Trigonal LiSbOS from first principles

The starting structure is that of MgO (Fm-3m), with half of the O replaced by S and Mg replaced by equal parts of Li and Sb in one ordered arrangement.

How was it computed?
The geometry is from PBEsol (VASP, 520 eV cutoff) under symmetry constraints. Single-point runs followed with the hybrid HSE06@PBE (GPAW). Values from the machine-learned potential SevenNet-l3i5 follow a separate relaxation.

Computing times, on virtual CPUs of a shared server
Method | k-points | One run
PBEsol (VASP) | 10×10×10 | not given
r2SCAN (VASP) | 10×10×10 | not given
HSE06@PBE (GPAW) | 6×6×6 | 15 min on 2 CPUs
SevenNet-l3i5 | n/a | under 1 s on 1 CPU
One run is the wall time to compute the 4-atom cell from scratch, at fixed geometry with those k-points, plus any analysis of its bands, orbitals and charges, which differs between methods.

A machine-learned potential finds that this structure, once disturbed, distorts and gains at least 166 meV per atom. The HSE06@PBE k-mesh misses a band edge, which was reached by a step of 0.21 eV along the PBEsol bands. The formation energy's elemental references include the S8 molecule. In PBEsol, the conduction edge lies off the points of symmetry and was only roughly located, which at times puts the electron mass 10% or more off. In PBEsol, the valence edge lies off the points of symmetry and was only roughly located, which at times puts the hole mass 10% or more off.

Where are the atoms?
The crystal is trigonal (R3m). Its primitive cell in fractional coordinates:
a, b, c = 3.585, 3.585, 6.041 Å; α, β, γ = 90°, 107.26°, 120°
Li 0.0115 0.5058 0.5173
O 0.5114 0.2557 0.7671
S 0.5079 0.754 0.2619
Sb 0.9692 0.9846 0.9538

What is known of its stability?
At 0 K, local-orbital vdW-DF-C09 in the program SIESTA finds no imaginary vibration at the zone centre, though SevenNet-l3i5 finds it unstable, with imaginary vibration at the zone centre (down to 169i cm⁻¹).

What does the calculation predict?
Band gap (eV): PBEsol gives 1.42, HSE06@PBE gives 2.20
Formation energy (eV/atom): PBEsol gives −0.995, SevenNet-l3i5 gives −0.862
Volume per atom (Å³): PBEsol gives 15.79, SevenNet-l3i5 gives 16.48
Harmonic-mean electron mass (m_e): PBEsol gives 0.481
Harmonic-mean hole mass (m_e): PBEsol gives 0.66

In PBEsol the gap is indirect; the valence edge is mainly O p, S p and Sb s.